Relaxed structures: Nb3W3C5

The amount of B in Nb3W3C5 was varied, by putting it in place of one C atom (site 1 of 3) in cells of 33 and 11 atoms. In each cell the atoms and the lattice relaxed.

Nb3W3C5 (Cm), relaxed in r2SCAN (VASP):
{"group": "Cm", "cell": {"a": 5.414, "b": 9.456, "c": 5.392, "beta": 110.01}, "sites": [["C", "2a", 0.0148, 0.5, 0.5183], ["C", "4b", 0.0112, 0.336, 0.9991], ["C", "4b", 0.4943, 0.3372, 0.4972], ["Nb", "2a", 0.2596, 0, 0.7374], ["Nb", "4b", 0.257, 0.1724, 0.2537], ["W", "2a", 0.2279, 0.5, 0.271], ["W", "4b", 0.2364, 0.3192, 0.7367]]}

B substituting for C (site 1 of 3) in Nb3W3C5 (Cm), 6.67% B, relaxed in PBE (Quantum ESPRESSO):
33
Lattice="0.878 -4.7279 5.0662 0.878 4.7279 5.0662 -7.2408 0 5.0826" pbc="T T T"
Nb -1.892 0 1.332
C -0.895 -1.547 2.541
C -0.895 1.547 2.541
W 0.075 0 3.731
Nb -0.053 -3.087 3.775
Nb -0.053 3.087 3.775
C -4.575 -1.547 5.085
C 0.827 -1.549 5.065
C -4.575 1.547 5.085
C 0.827 1.549 5.065
W -3.589 -3.031 6.401
W -0.889 -1.69 6.393
Nb -3.689 0 6.383
W -0.889 1.69 6.393
W -3.589 3.031 6.401
C -0.06 0 7.536
C -2.725 -1.546 7.626
B -5.477 0 7.566
C -2.725 1.546 7.626
Nb -1.876 -3.093 8.85
W -1.704 0 8.766
Nb -1.876 3.093 8.85
Nb -4.581 -1.652 8.869
Nb -4.581 1.652 8.869
C -0.998 -1.552 10.14
C -0.998 1.552 10.14
W -5.426 -3.02 11.462
Nb -5.549 0 11.48
W -5.426 3.02 11.462
C -1.89 0 12.6
C -4.553 -1.546 12.693
C -4.553 1.546 12.693
W -3.528 0 13.84

B substituting for C (site 1 of 3) in Nb3W3C5 (Cm), 6.67% B, relaxed in r2SCAN (VASP):
33
Lattice="0.879 -4.7363 5.0724 0.879 4.7363 5.0724 -7.2452 0 5.0881" pbc="T T T"
C -0.886 -1.548 2.545
C -0.886 1.548 2.545
W 0.076 0 3.709
Nb -0.054 -3.099 3.789
Nb -0.054 3.099 3.789
C -4.595 -1.548 5.093
C 0.814 -1.549 5.075
C -4.595 1.548 5.093
C 0.814 1.549 5.075
W -3.575 -3.015 6.42
W -0.874 -1.714 6.412
Nb -3.699 0 6.384
W -0.874 1.714 6.412
W -3.575 3.015 6.42
C -0.077 0 7.524
C -2.716 -1.545 7.635
B -5.491 0 7.562
C -2.716 1.545 7.635
W -1.702 0 8.749
Nb -1.878 -3.104 8.87
Nb -4.586 -1.643 8.886
Nb -4.586 1.643 8.886
Nb -1.878 3.104 8.87
C -1.013 -1.551 10.154
C -1.013 1.551 10.154
W -5.412 -3.007 11.491
Nb -5.553 0 11.487
Nb -0.137 0 11.472
W -5.412 3.007 11.491
C -1.909 0 12.594
C -4.544 -1.547 12.709
C -4.544 1.547 12.709
W -3.526 0 13.831

B substituting for C (site 1 of 3) in Nb3W3C5 (Cm), 20% B, relaxed in PBE (Quantum ESPRESSO):
11
Lattice="1.826 0 -5.0845 -5.413 0 0.0084 -2.7065 4.7517 0.0042" pbc="T T T"
C -0.924 1.548 -5.077
C -3.63 3.203 -5.073
Nb -0.042 0 -3.778
W -2.637 1.73 -3.757
W -5.343 3.022 -3.753
B -1.823 0 -2.591
C -4.477 1.558 -2.522
C -1.771 3.193 -2.526
W -3.518 0 -1.362
Nb -0.928 1.662 -1.276
Nb -3.634 3.09 -1.272

B substituting for C (site 1 of 3) in Nb3W3C5 (Cm), 20% B, relaxed in r2SCAN (VASP):
11
Lattice="1.829 0 -5.0923 -5.4217 0 0.0084 -2.7108 4.7536 0.0042" pbc="T T T"
C -0.939 1.551 -5.08
C -3.649 3.203 -5.076
Nb -0.056 0 -3.794
W -2.619 1.749 -3.75
W -5.33 3.005 -3.745
B -1.838 0 -2.609
C -4.474 1.559 -2.524
C -1.763 3.195 -2.528
W -3.529 0 -1.401
Nb -0.933 1.651 -1.267
Nb -3.644 3.103 -1.263
